PbRhPAs (P3m1)

PbRhPAs was modelled from PbRuPAs (P3m1; itself made from InP by substitution) by replacing Ru by Rh.

Method
r2SCAN: meta-GGA DFT (VASP), gave the structure
PBEsol: plane-wave DFT (Quantum ESPRESSO), relaxed for itself
WC: plane-wave DFT with the Wu-Cohen GGA (GPAW), relaxed for itself

Computing times, on virtual CPUs of a shared server
Method | k-points | One run
r2SCAN (VASP) | 12×12×5 | not given
r2SCAN (GPAW) | 12×12×5 | 2.2 min on 4 CPUs
PBEsol (Quantum ESPRESSO) | 12×12×5 | not given
WC (GPAW) | 12×12×5 | 1.9 min on 2 CPUs
r2SCAN (GPAW, second run) | 12×12×5 | 6.4 min on 2 CPUs
One run is the wall time to compute the 4-atom cell from scratch, at fixed geometry with those k-points, plus any analysis of its bands, orbitals and charges, which differs between methods.

A machine-learned potential finds that this structure, once disturbed, distorts and gains at least 157 meV per atom. The density of states is a broadened average over interpolated bands, and can be 20% or more from the value at the Fermi level itself. The formation energy's elemental references include orthorhombic P. The Fermi velocity is from interpolated bands, which at times puts it 10 to 20% too low.

Properties
Method | Formation energy (eV/atom) | Volume per atom (Å³) | Density of states at E_F (states/eV per atom) | Mean Fermi velocity (10⁵ m/s)
r2SCAN | −0.072 | 24.26 | 0.41 | 7.0
PBEsol | 0.001 | 23.22 | 0.47 | 6.3
WC | −0.001 | 23.26 | 0.48 | 6.1

It has no band gap in r2SCAN, and the states at the Fermi level are mainly Rh d and As p. The machine-learned potential PET-OMAD-S has no result, as it relaxes the crystal to another structure.

Structure
Trigonal, P3m1 (No. 156), with a = 3.704 Å, c = 8.167 Å
P 1b (1/3, 2/3, 0.925)
As 1a (0, 0, 0.300)
Rh 1a (0, 0, 0.005)
Pb 1b (1/3, 2/3, 0.521)